Crystal record: WReTe4 (P21/m)

WReTe4 was modelled from WReS4 (Pm; itself made from WTe2 by substitution) by replacing S by Te.

Method
rev-vdW-DF2: plane-wave DFT (VASP), gave the structure

Computing times, on virtual CPUs of a shared Intel Xeon server
Method | k-points | One run
rev-vdW-DF2 (VASP) | 5×9×3 | 3.4 min on 4 CPUs
r2SCAN (VASP) | 5×9×3 | 11 min on 2 CPUs
One run is the wall time to compute the 12-atom cell from scratch, at fixed geometry with those k-points, plus any analysis of its bands, orbitals and charges, which differs between methods.

The cell's proportions changed by 23% as it relaxed. A machine-learned potential finds that this structure, once disturbed, distorts and gains at least 43 meV per atom. The density of states is a broadened average over interpolated bands, and can be 20% or more from the value at the Fermi level itself.

Structure
The crystal is monoclinic, P21/m (No. 11), with a = 6.285 Å, b = 3.475 Å, c = 14.181 Å, β = 94.5°. Its sites are Te 2e (0.448, 3/4, 0.1034), 2e (0.091, 1/4, 0.6045), 2e (0.397, 1/4, 0.3513), 2e (0.952, 1/4, 0.1429); W 2e (0.679, 1/4, 0.5076); Re 2e (0.185, 1/4, 0.9958).

Properties
Method | Formation energy (eV/atom) | Volume per atom (Å³) | Density of states within 0.4 eV of E_F (states/eV per atom)
rev-vdW-DF2 | −0.011 | 25.73 | 0.43

It has no band gap in rev-vdW-DF2, and the states at the Fermi level are mainly Re d and Te p.